Crystal record: K3NaCr2F12 (P-4m2)

The starting structure is that of RbK3Mn2F12 (P-4m2), with Mn replaced by Cr, the K on one of its sites replaced by Na, and Rb replaced by K.

VASP relaxed the atoms and the lattice in PBE+U, with PBE PAW potentials (F, Na_pv, K_sv, Cr_pv), a 520 eV cutoff, Gaussian smearing of 0.05 eV, U = 3.7 eV on Cr d and 4×4×3 k-points along the computed cell's own vectors. r2SCAN was run once at that geometry, with no U, from the same starting spins. Its potential for Cr has the 3p shell in the core. The spins are collinear and spin–orbit coupling is left out, so no moment has an orbital part. An atom's moment is the part within a sphere round it, so the atoms' moments needn't add up to the cell's. In a test, such moments on V to Ni lay typically 0.2 to 0.4 μB from measured ordered moments. In a test, a search of spin orders like the one below ended with antiparallel spins for three in four known antiferromagnets, and with parallel ones for seven in eight ferromagnets.

Computing times, on virtual CPUs of a shared Intel Xeon server
Method | k-points | Work | Runs | Total CPU time
PBE+U (VASP) | 4×4×3 | 1 cell of 18 atoms, relaxed | 5 | 63 min
r2SCAN (VASP) | 4×4×3 | 1 cell of 18 atoms, fixed geometry | 1 | 59 min
A total includes any relaxation, mostly from another method's geometry, and further runs for band edges, spin states, other properties or references, whose cells and meshes can differ.

A machine-learned potential finds that the relaxed structure, once disturbed, distorts and gains about 18 meV per atom or more. The PBE+U formation energy is against the pure elements, each relaxed by the same method but with no U on Cr. It includes the fitted corrections of Wang et al. (2021) that the Materials Project uses: −0.462 eV for each F and −1.999 eV for each Cr. In a test on known compounds, such values lay typically 0.05 eV per atom from measured enthalpies, and over 0.18 in one case of ten. It doesn't show whether the crystal is stable against other compounds.

The crystal is tetragonal (P-4m2). Its 18-atom cell in POSCAR format:
K3NaCr2F12
1.0
5.9313 0 0
0 5.9313 0
0 0 8.0632
F Na K Cr
12 1 3 2
Direct
0.5 0 0.513
0 0.5 0.0308
0.7804 0.7252 0.2599
0.2748 0.2196 0.7401
0.2196 0.7252 0.2599
0.7252 0.2196 0.7401
0.5 0 0.9692
0 0.5 0.487
0.2196 0.2748 0.2599
0.7252 0.7804 0.7401
0.7804 0.2748 0.2599
0.2748 0.7804 0.7401
0 0 0.5
0 0 0
0.5 0.5 0
0.5 0.5 0.5
0.5 0 0.7399
0 0.5 0.2601

Spin moments in μB, in the same order of atoms:
PBE+U: −0.02 −0.02 0.00 0.00 0.00 0.00 −0.02 −0.02 0.00 0.00 0.00 0.00 0.00 0.00 0.00 0.00 2.00 2.00
r2SCAN: −0.02 −0.01 0.01 0.01 0.01 0.01 −0.01 −0.02 0.01 0.01 0.01 0.01 0.00 0.00 0.00 0.00 1.95 1.95

Property | Method and value
Net spin moment of the 18-atom cell | PBE+U gives 4.00 μB, r2SCAN gives 4.00 μB
Formation energy | PBE+U gives −2.930 eV/atom
Volume | PBE+U gives 15.76 Å³ per atom

In PBE+U the state given has parallel spins, and a gap at the computed k-points. Its spins started with sizes of 4 μB on Cr. The crystal was first relaxed from a start with parallel spins, and one other pattern of signs was then tried at that geometry. The first state is the one given. The other had antiparallel spins that cancel, and lay within 1 meV per atom of Cr of it, above or below. So small a difference leaves the true order open. The relaxation kept the symmetry of the atoms and their starting spins. Any distortions of under 0.02 Å were then averaged out.